Relaxed structures: MgZnGe2O6

In MgZnGe2O6, every Ge atom was replaced by Si, Sn or Hf. Each began in the structure of MgZnGe2O6, and the atoms and the lattice relaxed within its symmetry.

MgZnSi2O6 (Pmc21), held on the lattice of MgZnGe2O6, relaxed in PBE (VASP):
{"group": "Pmc2_1", "cell": {"a": 7.397, "b": 5.056, "c": 5.154}, "sites": [["Mg", "2b", 0.5, 0.2332, 0.4495], ["O", "2a", 0, 0.1537, 0.9598], ["O", "2b", 0.5, 0.3523, 0.0397], ["O", "4c", 0.2034, 0.4432, 0.3033], ["O", "4c", 0.3072, 0.0489, 0.7159], ["Si", "4c", 0.2535, 0.2523, 0.9973], ["Zn", "2a", 0, 0.2483, 0.518]]}
